Crystal record: BaCaBi (P4/nmm)

This crystal was modelled from BaCaSb (P4/nmm) by replacing Sb by Bi.

The geometry is from PBEsol (VASP, 520 eV cutoff) under symmetry constraints. Values from the hybrid HSE06 (our DFT code), the machine-learned potential PET-MAD-S 1.6 and r2SCAN (our DFT code) follow a separate relaxation.

Computing times, on virtual CPUs of a shared AMD EPYC server
Method | k-points | One run
PBEsol (VASP) | 7×7×4 | not given
r2SCAN (our DFT code) | 7×7×4 | 25 s on 1 CPU
mBEEF (VASP) | 7×7×4 | not given
HSE06 (our DFT code) | 6×6×3 | 36 s on 4 CPUs
PET-MAD-S 1.6 | n/a | under 1 s on 1 CPU
One run is the wall time to compute the 6-atom cell from scratch, at fixed geometry with those k-points, plus any analysis of its bands, orbitals and charges, which differs between methods.

HSE06 tends to make a metal's bands too wide and its moments too large, so a GGA is often nearer to measurement. The density of states is a broadened average over interpolated bands, and can be 20% or more from the value at the Fermi level itself.

The crystal is tetragonal (P4/nmm). Its primitive cell in POSCAR format:
BaCaBi
1.0
5.0044 0 0
0 5.0044 0
0 0 9.0189
Ca Bi Ba
2 2 2
Direct
0 0 0
0.5 0.5 0
0.5 0 0.7633
0 0.5 0.2367
0.5 0 0.359
0 0.5 0.641

Property | PBEsol | HSE06 | PET-MAD-S 1.6 | r2SCAN
Formation energy (eV/atom) | −0.776 | −0.828 | −0.955 | −0.896
Volume per atom (Å³) | 37.64 | 39.72 | 38.54 | 39.38
Bulk modulus (GPa) | 27 | 22 | 26 | 25
Density of states at E_F (states/eV per atom) | 1.75 | 1.57 | n/a | 1.65
Shear modulus (GPa) | 9 | 11 | 16 | 12
Debye temperature from elasticity (K) | 128 | 137 | 168 | 146
Highest phonon at Γ (cm⁻¹) | 193 | 193 | 186 | 191

It has no band gap in PBEsol. It has none in HSE06 either. OFR2 in the program VASP has no result, as it failed a test of convergence.

At 0 K, PBEsol finds no imaginary vibration at the zone centre, though PBEsol+D3(BJ) in our DFT code finds almost no stiffness against one strain.